Relaxed structures: Cs2Cd2OSe2

In Cs2Cd2OSe2, one Se atom in 8 was replaced by P, S or Br. All runs used one cell of 28 atoms, in which the atoms and the lattice relaxed.

Cs2Cd2OSe2 (C2/m), relaxed in r2SCAN:
{"group": "C2/m", "cell": {"a": 13.43, "b": 4.38, "c": 8.281, "beta": 121.43}, "sites": [["Cd", "4i", 0.176, 0, 0.0701], ["Cs", "4i", 0.0506, 0.5, 0.3025], ["O", "2a", 0, 0, 0], ["Se", "4i", 0.196, 0, 0.752]]}

Cs2Cd2OSe2 (C2/m), relaxed in PBEsol:
{"group": "C2/m", "cell": {"a": 13.274, "b": 4.325, "c": 8.159, "beta": 121.54}, "sites": [["Cd", "4i", 0.1777, 0, 0.0713], ["Cs", "4i", 0.0504, 0.5, 0.3], ["O", "2a", 0, 0, 0], ["Se", "4i", 0.1935, 0, 0.7476]]}

Cs2Cd2OSe2 (C2/m), relaxed in r2SCAN+rVV10:
{"group": "C2/m", "cell": {"a": 13.332, "b": 4.346, "c": 8.142, "beta": 121.47}, "sites": [["Cd", "4i", 0.177, 0, 0.072], ["Cs", "4i", 0.0502, 0.5, 0.3034], ["O", "2a", 0, 0, 0], ["Se", "4i", 0.1942, 0, 0.7466]]}

P substituting for Se in Cs2Cd2OSe2 (C2/m), 1 in 8, spin-polarized, relaxed in r2SCAN:
28
Lattice="0 -8.8113 0 4.3596 -4.4057 -7.0119 9.129 -4.4057 6.9688" pbc="T T T"
Cs 3.732 -11.011 -4.867
Cs 3.732 -6.611 -4.867
Cs 7.41 -13.217 -2.15
Cs 7.397 -8.811 -2.164
Se 10.473 -15.427 -1.767
Se 10.473 -11.007 -1.767
Se 3.743 -8.811 -1.769
P 3.714 -4.406 -1.519
Cd 4.715 -11.042 -0.611
Cd 4.715 -6.581 -0.611
Cd 11.375 -13.217 -0.515
Cd 11.432 -8.811 -0.517
O 6.765 -10.971 -0.037
O 0.013 -8.811 -0.006
O 6.765 -6.652 -0.037
O 13.404 -13.217 0.086
Cd 2 -4.406 0.447
Cd 8.819 -11.002 0.474
Cd 2.09 -8.811 0.462
Cd 8.819 -6.621 0.474
Se 9.731 -13.217 1.726
Se 9.789 -8.811 1.731
Se 3.023 -6.597 1.682
Se 3.023 -2.214 1.682
Cs 6.1 -8.811 2.048
Cs 6.095 -4.406 2.067
Cs 9.748 -11.026 4.861
Cs 9.748 -6.597 4.861

P substituting for Se in Cs2Cd2OSe2 (C2/m), 1 in 8, spin-polarized, relaxed in PBEsol:
28
Lattice="0 -8.6966 0 4.3094 -4.3483 -6.8941 9.0244 -4.3483 6.8521" pbc="T T T"
O 4.22 -8.697 -6.734
Cs 3.696 -10.878 -4.785
Cs 3.696 -6.516 -4.785
Cs 7.311 -13.045 -2.101
Cs 7.301 -8.697 -2.107
Se 10.341 -15.223 -1.772
Se 10.341 -10.867 -1.772
Se 3.695 -8.697 -1.755
P 3.629 -4.348 -1.547
Cd 4.644 -10.926 -0.614
Cd 4.644 -6.467 -0.614
Cd 11.23 -13.045 -0.511
Cd 11.284 -8.697 -0.517
O 6.69 -10.831 -0.039
O 0.014 -8.697 -0.009
O 6.69 -6.563 -0.039
Cd 1.994 -4.348 0.441
Cd 8.738 -10.863 0.473
Cd 2.084 -8.697 0.462
Cd 8.738 -6.53 0.473
Se 9.635 -13.045 1.735
Se 9.687 -8.697 1.728
Se 3.006 -6.509 1.679
Se 3.006 -2.188 1.679
Cs 6.033 -8.697 1.99
Cs 6.036 -4.348 2.015
Cs 9.633 -10.883 4.793
Cs 9.633 -6.51 4.793

P substituting for Se in Cs2Cd2OSe2 (C2/m), 1 in 8, spin-polarized, relaxed in r2SCAN+rVV10:
28
Lattice="0 -8.7464 0 4.3112 -4.3732 -6.8712 9.08 -4.3732 6.8616" pbc="T T T"
Cs 3.681 -10.943 -4.754
Cs 3.681 -6.55 -4.754
Cs 7.36 -13.12 -2.101
Cs 7.35 -8.746 -2.113
Se 3.71 -8.746 -1.761
Se 10.391 -15.313 -1.75
Se 10.391 -10.927 -1.75
P 3.674 -4.373 -1.531
Cd 4.677 -10.964 -0.608
Cd 4.677 -6.529 -0.608
Cd 11.287 -13.12 -0.491
Cd 11.342 -8.746 -0.496
O 6.717 -10.896 -0.021
O 0.009 -8.746 0.007
O 6.717 -6.597 -0.021
O 13.308 -13.12 0.112
Cd 8.762 -10.923 0.501
Cd 2.081 -8.746 0.471
Cd 8.762 -6.57 0.501
Cd 1.992 -4.373 0.462
Se 3.009 -6.547 1.693
Se 3.009 -2.2 1.693
Se 9.67 -13.12 1.758
Se 9.719 -8.746 1.758
Cs 6.05 -8.746 2.033
Cs 6.05 -4.373 2.048
Cs 9.699 -10.939 4.794
Cs 9.699 -6.554 4.794

S substituting for Se in Cs2Cd2OSe2 (C2/m), 1 in 8, relaxed in r2SCAN:
28
Lattice="0 -8.7265 0 4.3076 -4.3632 -7.0553 9.0871 -4.3632 7.0529" pbc="T T T"
O 4.309 -4.363 -7.049
Cs 3.689 -10.923 -4.898
Cs 3.689 -6.529 -4.898
Cs 7.281 -13.09 -2.156
Cs 7.32 -8.726 -2.137
Se 10.392 -15.266 -1.763
Se 10.392 -10.914 -1.763
Se 3.699 -8.726 -1.755
S 3.694 -4.363 -1.645
Cd 11.344 -13.09 -0.491
Cd 4.625 -10.949 -0.513
Cd 11.34 -8.726 -0.507
Cd 4.625 -6.504 -0.513
O 6.69 -10.926 -0.025
O 6.69 -6.527 -0.025
O 0.009 -4.363 0.006
Cd 8.749 -10.918 0.482
Cd 2.064 -8.726 0.489
Cd 8.749 -6.535 0.482
Cd 2.072 -4.363 0.486
Se 9.694 -8.726 1.741
Se 9.708 -13.09 1.759
Se 3.009 -6.545 1.754
Se 3.009 -2.181 1.754
Cs 6.061 -8.726 2.111
Cs 6.075 -4.363 2.139
Cs 9.731 -10.89 4.923
Cs 9.731 -6.563 4.923

S substituting for Se in Cs2Cd2OSe2 (C2/m), 1 in 8, relaxed in PBEsol:
28
Lattice="0 -8.6173 0 4.2577 -4.3086 -6.9426 8.9825 -4.3086 6.9406" pbc="T T T"
O 4.259 -4.309 -6.935
Cs 3.654 -10.786 -4.836
Cs 3.654 -6.448 -4.836
Cs 7.192 -12.926 -2.104
Cs 7.227 -8.617 -2.087
Se 10.257 -15.075 -1.766
Se 10.257 -10.777 -1.766
Se 3.642 -8.617 -1.759
S 3.637 -4.309 -1.646
Cd 11.195 -12.926 -0.492
Cd 4.554 -10.812 -0.514
Cd 11.191 -8.617 -0.506
Cd 4.554 -6.423 -0.514
O 6.612 -10.787 -0.024
O 6.612 -6.447 -0.024
O 0.008 -4.309 0.006
Cd 8.665 -10.782 0.482
Cd 2.058 -8.617 0.489
Cd 8.665 -6.453 0.482
Cd 2.065 -4.309 0.488
Se 9.597 -8.617 1.744
Se 9.61 -12.926 1.762
Se 2.99 -6.464 1.758
Se 2.99 -2.154 1.758
Cs 5.999 -8.617 2.059
Cs 6.014 -4.309 2.092
Cs 9.611 -10.755 4.861
Cs 9.611 -6.48 4.861

S substituting for Se in Cs2Cd2OSe2 (C2/m), 1 in 8, relaxed in r2SCAN+rVV10:
28
Lattice="0 -8.6575 0 4.2614 -4.3287 -6.9229 9.0391 -4.3287 6.9508" pbc="T T T"
O 4.268 -8.657 -6.91
O 4.263 -4.329 -6.917
Cs 3.646 -10.845 -4.79
Cs 3.646 -6.47 -4.79
Cs 7.235 -12.986 -2.111
Cs 7.274 -8.657 -2.09
Se 3.669 -8.657 -1.755
Se 10.312 -15.143 -1.745
Se 10.312 -10.829 -1.745
S 3.657 -4.329 -1.655
Cd 11.257 -12.986 -0.464
Cd 4.587 -10.864 -0.511
Cd 11.254 -8.657 -0.486
Cd 4.587 -6.451 -0.511
O 6.642 -10.841 -0.01
O 6.642 -6.474 -0.01
Cd 8.693 -10.834 0.507
Cd 2.057 -8.657 0.495
Cd 8.693 -6.481 0.507
Cd 2.062 -4.329 0.495
Se 9.645 -12.986 1.792
Se 9.63 -8.657 1.768
Se 2.996 -6.493 1.764
Se 2.996 -2.165 1.764
Cs 6.015 -8.657 2.092
Cs 6.03 -4.329 2.126
Cs 9.681 -10.802 4.854
Cs 9.681 -6.513 4.854

Br substituting for Se in Cs2Cd2OSe2 (C2/m), 1 in 8, relaxed in r2SCAN:
28
Lattice="0 -8.9146 0 4.3586 -4.4573 -7.1111 9.1528 -4.4573 7.0831" pbc="T T T"
Cs 3.673 -11.169 -5.028
Cs 3.673 -6.66 -5.028
Cs 7.439 -8.915 -2.163
Cs 7.391 -13.372 -2.11
Br 3.773 -4.457 -1.889
Se 10.482 -15.599 -1.776
Se 10.482 -11.145 -1.776
Se 3.703 -8.915 -1.838
Cd 11.417 -8.915 -0.563
Cd 11.421 -13.372 -0.53
Cd 4.729 -10.93 -0.42
Cd 4.729 -6.9 -0.42
O 6.773 -11.182 -0.028
O 6.773 -6.648 -0.028
Cd 8.845 -11.14 0.492
Cd 2.026 -8.915 0.487
Cd 8.845 -6.689 0.492
Cd 1.959 -4.457 0.71
Se 9.79 -13.372 1.723
Se 9.792 -8.915 1.725
Se 3.027 -6.697 1.697
Se 3.027 -2.218 1.697
Cs 6.145 -4.457 2.105
Cs 6.221 -8.915 2.289
Cs 9.767 -11.137 4.955
Cs 9.767 -6.693 4.955
O 9.158 -8.915 7.014
O 9.125 -4.457 7.06

Br substituting for Se in Cs2Cd2OSe2 (C2/m), 1 in 8, relaxed in PBEsol:
28
Lattice="0 -8.7858 0 4.3078 -4.3929 -7.0065 9.0459 -4.3929 6.9789" pbc="T T T"
Cs 3.64 -11.01 -4.971
Cs 3.64 -6.562 -4.971
Cs 7.301 -13.179 -2.068
Cs 7.34 -8.786 -2.109
Br 3.721 -4.393 -1.856
Se 10.344 -15.372 -1.78
Se 10.344 -10.985 -1.78
Se 3.641 -8.786 -1.834
Cd 11.263 -8.786 -0.561
Cd 11.273 -13.179 -0.529
Cd 4.653 -10.782 -0.422
Cd 4.653 -6.789 -0.422
O 6.693 -11.031 -0.031
O 13.324 -8.786 -0.043
O 6.693 -6.541 -0.031
Cd 8.758 -10.981 0.491
Cd 2.022 -8.786 0.48
Cd 8.758 -6.591 0.491
Cd 1.958 -4.393 0.698
Se 9.697 -13.179 1.727
Se 9.692 -8.786 1.729
Se 3.004 -6.601 1.71
Se 3.004 -2.185 1.71
Cs 6.084 -4.393 2.058
Cs 6.158 -8.786 2.233
Cs 9.638 -10.98 4.893
Cs 9.638 -6.592 4.893
O 9.061 -8.786 6.889

Br substituting for Se in Cs2Cd2OSe2 (C2/m), 1 in 8, relaxed in r2SCAN+rVV10:
28
Lattice="0 -8.8336 0 4.3033 -4.4168 -6.9673 9.0976 -4.4168 6.9772" pbc="T T T"
Cs 3.627 -11.062 -4.92
Cs 3.627 -6.606 -4.92
Cs 7.336 -13.25 -2.064
Cs 7.373 -8.834 -2.103
Br 3.724 -4.417 -1.876
Se 10.392 -15.457 -1.751
Se 10.392 -11.044 -1.751
Se 3.664 -8.834 -1.828
Cd 11.325 -13.25 -0.501
Cd 11.318 -8.834 -0.531
Cd 4.674 -10.855 -0.422
Cd 4.674 -6.812 -0.422
O 6.715 -11.074 -0.001
O 6.715 -6.593 -0.001
Cd 8.778 -11.041 0.524
Cd 2.022 -8.834 0.493
Cd 8.778 -6.627 0.524
Cd 1.964 -4.417 0.705
Se 3.007 -6.638 1.729
Se 3.007 -2.196 1.729
Se 9.72 -13.25 1.762
Se 9.723 -8.834 1.764
Cs 6.09 -4.417 2.104
Cs 6.154 -8.834 2.234
Cs 9.712 -11.037 4.871
Cs 9.712 -6.63 4.871
O 9.11 -8.834 6.912
O 9.074 -4.417 6.955
